Relaxed structures: TaMo3

One point defect at a time was put into TaMo3: Ta-on-Mo antisite (site 2 of 4); Mo vacancy (site 3 of 4). The perfect cell has 32 atoms. Its lattice was held, and the atoms relaxed.

TaMo3 (P4/mmm), relaxed in r2SCAN+SOC:
{"group": "P4/mmm", "cell": {"a": 3.181, "c": 12.774}, "sites": [["Mo", "1c", 0.5, 0.5, 0], ["Mo", "1d", 0.5, 0.5, 0.5], ["Mo", "2g", 0, 0, 0.3766], ["Mo", "2h", 0.5, 0.5, 0.2561], ["Ta", "2g", 0, 0, 0.126]]}

A neutral Ta-on-Mo antisite (site 2 of 4) in TaMo3 (P4/mmm), 32-atom cell, relaxed in r2SCAN:
{"group": "I4/mmm", "cell": {"a": 6.363, "c": 25.538}, "sites": [["Mo", "2a", 0, 0, 0], ["Mo", "4c", 0, 0.5, 0], ["Mo", "4d", 0, 0.5, 0.25], ["Mo", "4e", 0, 0, 0.1219], ["Mo", "4e", 0, 0, 0.2499], ["Mo", "4e", 0, 0, 0.3779], ["Mo", "8g", 0, 0.5, 0.1222], ["Mo", "16m", 0.2485, 0.2485, 0.0622], ["Ta", "2b", 0, 0, 0.5], ["Ta", "16m", 0.2499, 0.2499, 0.3128]]}

A neutral Ta-on-Mo antisite (site 2 of 4) in TaMo3 (P4/mmm), 32-atom cell, relaxed in PBEsol:
{"group": "I4/mmm", "cell": {"a": 6.321, "c": 25.374}, "sites": [["Mo", "2a", 0, 0, 0], ["Mo", "4c", 0, 0.5, 0], ["Mo", "4d", 0, 0.5, 0.25], ["Mo", "4e", 0, 0, 0.122], ["Mo", "4e", 0, 0, 0.2499], ["Mo", "4e", 0, 0, 0.3778], ["Mo", "8g", 0, 0.5, 0.1223], ["Mo", "16m", 0.2486, 0.2486, 0.0621], ["Ta", "2b", 0, 0, 0.5], ["Ta", "16m", 0.2499, 0.2499, 0.3129]]}

A neutral Ta-on-Mo antisite (site 2 of 4) in TaMo3 (P4/mmm), 32-atom cell, relaxed in r2SCAN+SOC:
{"group": "I4/mmm", "cell": {"a": 6.362, "c": 25.548}, "sites": [["Mo", "2a", 0, 0, 0], ["Mo", "4c", 0, 0.5, 0], ["Mo", "4d", 0, 0.5, 0.25], ["Mo", "4e", 0, 0, 0.122], ["Mo", "4e", 0, 0, 0.2499], ["Mo", "4e", 0, 0, 0.3779], ["Mo", "8g", 0, 0.5, 0.1222], ["Mo", "16m", 0.2485, 0.2485, 0.0622], ["Ta", "2b", 0, 0, 0.5], ["Ta", "16m", 0.2499, 0.2499, 0.3128]]}

A neutral Mo vacancy (site 3 of 4) in TaMo3 (P4/mmm), 32-atom cell, relaxed in r2SCAN:
{"group": "I4mm", "cell": {"a": 6.363, "c": 25.538}, "sites": [["Mo", "2a", 0, 0, 0.3101], ["Mo", "2a", 0, 0, 0.6883], ["Mo", "2a", 0, 0, 0.8103], ["Mo", "4b", 0, 0.5, 0.1886], ["Mo", "4b", 0, 0.5, 0.3114], ["Mo", "8c", 0.2487, 0.2487, 0.2493], ["Mo", "8c", 0.2492, 0.2492, 0.129], ["Mo", "8c", 0.2499, 0.2499, 0.5003], ["Mo", "8c", 0.2499, 0.2499, 0.8715], ["Ta", "2a", 0, 0, 0.0641], ["Ta", "2a", 0, 0, 0.436], ["Ta", "2a", 0, 0, 0.5634], ["Ta", "2a", 0, 0, 0.9372], ["Ta", "4b", 0, 0.5, 0.0637], ["Ta", "4b", 0, 0.5, 0.4371]]}

A neutral Mo vacancy (site 3 of 4) in TaMo3 (P4/mmm), 32-atom cell, relaxed in PBEsol:
{"group": "I4mm", "cell": {"a": 6.321, "c": 25.374}, "sites": [["Mo", "2a", 0, 0, 0.3101], ["Mo", "2a", 0, 0, 0.6884], ["Mo", "2a", 0, 0, 0.8101], ["Mo", "4b", 0, 0.5, 0.1885], ["Mo", "4b", 0, 0.5, 0.3113], ["Mo", "8c", 0.2485, 0.2485, 0.2493], ["Mo", "8c", 0.2492, 0.2492, 0.1289], ["Mo", "8c", 0.2499, 0.2499, 0.5003], ["Mo", "8c", 0.25, 0.25, 0.8716], ["Ta", "2a", 0, 0, 0.0643], ["Ta", "2a", 0, 0, 0.4361], ["Ta", "2a", 0, 0, 0.5638], ["Ta", "2a", 0, 0, 0.9371], ["Ta", "4b", 0, 0.5, 0.0638], ["Ta", "4b", 0, 0.5, 0.437]]}

A neutral Mo vacancy (site 3 of 4) in TaMo3 (P4/mmm), 32-atom cell, relaxed in r2SCAN+SOC:
{"group": "I4mm", "cell": {"a": 6.362, "c": 25.548}, "sites": [["Mo", "2a", 0, 0, 0.3101], ["Mo", "2a", 0, 0, 0.6882], ["Mo", "2a", 0, 0, 0.8103], ["Mo", "4b", 0, 0.5, 0.1886], ["Mo", "4b", 0, 0.5, 0.3114], ["Mo", "8c", 0.2487, 0.2487, 0.2493], ["Mo", "8c", 0.2491, 0.2491, 0.1289], ["Mo", "8c", 0.2499, 0.2499, 0.5003], ["Mo", "8c", 0.2499, 0.2499, 0.8716], ["Ta", "2a", 0, 0, 0.064], ["Ta", "2a", 0, 0, 0.4361], ["Ta", "2a", 0, 0, 0.5634], ["Ta", "2a", 0, 0, 0.9372], ["Ta", "4b", 0, 0.5, 0.0637], ["Ta", "4b", 0, 0.5, 0.4371]]}
